Relaxed structures: WMo2S4Te2

In WMo2S4Te2, every W atom was replaced by Ti, V or Sn. Each began in the structure of WMo2S4Te2, and the atoms and the lattice relaxed within its symmetry.

WMo2S4Te2 (P3m1), unstable to distortion according to a learned potential, relaxed in r2SCAN+D3(BJ) (VASP):
{"group": "P3m1", "cell": {"a": 3.276, "c": 20.098}, "sites": [["Mo", "1b", "1/3", "2/3", 0.3053], ["Mo", "1b", "1/3", "2/3", 0.6671], ["S", "1a", 0, 0, 0.2297], ["S", "1a", 0, 0, 0.3809], ["S", "1b", "1/3", "2/3", 0.0773], ["S", "1b", "1/3", "2/3", 0.9254], ["Te", "1a", 0, 0, 0.5724], ["Te", "1a", 0, 0, 0.7618], ["W", "1a", 0, 0, 0.0014]]}

WMo2S4Te2 (P3m1), unstable to distortion according to a learned potential, relaxed in rev-vdW-DF2 (VASP):
{"group": "P3m1", "cell": {"a": 3.279, "c": 20.099}, "sites": [["Mo", "1b", "1/3", "2/3", 0.3049], ["Mo", "1b", "1/3", "2/3", 0.6677], ["S", "1a", 0, 0, 0.2287], ["S", "1a", 0, 0, 0.381], ["S", "1b", "1/3", "2/3", 0.0779], ["S", "1b", "1/3", "2/3", 0.9246], ["Te", "1a", 0, 0, 0.5721], ["Te", "1a", 0, 0, 0.7633], ["W", "1a", 0, 0, 0.0013]]}

TiMo2S4Te2 (P3m1), unstable to distortion according to a learned potential, relaxed in rev-vdW-DF2 (VASP):
{"group": "P3m1", "cell": {"a": 3.325, "c": 19.817}, "sites": [["Mo", "1b", "1/3", "2/3", 0.3037], ["Mo", "1b", "1/3", "2/3", 0.67], ["S", "1a", 0, 0, 0.2269], ["S", "1a", 0, 0, 0.3803], ["S", "1b", "1/3", "2/3", 0.0757], ["S", "1b", "1/3", "2/3", 0.9237], ["Te", "1a", 0, 0, 0.5737], ["Te", "1a", 0, 0, 0.7668], ["Ti", "1a", 0, 0, 0.0003]]}

VMo2S4Te2 (P3m1), spin-polarized, unstable to distortion according to a learned potential, relaxed in rev-vdW-DF2 (VASP):
{"group": "P3m1", "cell": {"a": 3.275, "c": 19.741}, "sites": [["Mo", "1b", "1/3", "2/3", 0.3023], ["Mo", "1b", "1/3", "2/3", 0.6715], ["S", "1a", 0, 0, 0.2244], ["S", "1a", 0, 0, 0.3799], ["S", "1b", "1/3", "2/3", 0.0732], ["S", "1b", "1/3", "2/3", 0.9263], ["Te", "1a", 0, 0, 0.5737], ["Te", "1a", 0, 0, 0.7699], ["V", "1a", 0, 0, 0]]}

SnMo2S4Te2 (P3m1), unstable to distortion according to a learned potential, relaxed in rev-vdW-DF2 (VASP):
{"group": "P3m1", "cell": {"a": 3.429, "c": 19.748}, "sites": [["Mo", "1b", "1/3", "2/3", 0.3049], ["Mo", "1b", "1/3", "2/3", 0.6689], ["S", "1a", 0, 0, 0.2294], ["S", "1a", 0, 0, 0.3804], ["S", "1b", "1/3", "2/3", 0.0832], ["S", "1b", "1/3", "2/3", 0.9164], ["Sn", "1a", 0, 0, 0.0002], ["Te", "1a", 0, 0, 0.5747], ["Te", "1a", 0, 0, 0.7631]]}

VMo2S4Te2 (P3m1), held on the lattice of WMo2S4Te2, spin-polarized, relaxed in r2SCAN+D3(BJ) (VASP):
{"group": "P3m1", "cell": {"a": 3.276, "c": 20.105}, "sites": [["Mo", "1b", "1/3", "2/3", 0.3033], ["Mo", "1b", "1/3", "2/3", 0.6702], ["S", "1a", 0, 0, 0.2275], ["S", "1a", 0, 0, 0.379], ["S", "1b", "1/3", "2/3", 0.0724], ["S", "1b", "1/3", "2/3", 0.9279], ["Te", "1a", 0, 0, 0.5752], ["Te", "1a", 0, 0, 0.7655], ["V", "1a", 0, 0, 0.0003]]}

VMo2S4Te2 (P3m1), held on the lattice of WMo2S4Te2, spin-polarized, relaxed in rev-vdW-DF2 (VASP):
{"group": "P3m1", "cell": {"a": 3.279, "c": 20.11}, "sites": [["Mo", "1b", "1/3", "2/3", 0.3017], ["Mo", "1b", "1/3", "2/3", 0.6727], ["S", "1a", 0, 0, 0.2252], ["S", "1a", 0, 0, 0.378], ["S", "1b", "1/3", "2/3", 0.0714], ["S", "1b", "1/3", "2/3", 0.927], ["Te", "1a", 0, 0, 0.5766], ["Te", "1a", 0, 0, 0.7693], ["V", "1a", 0, 0, 0.9994]]}
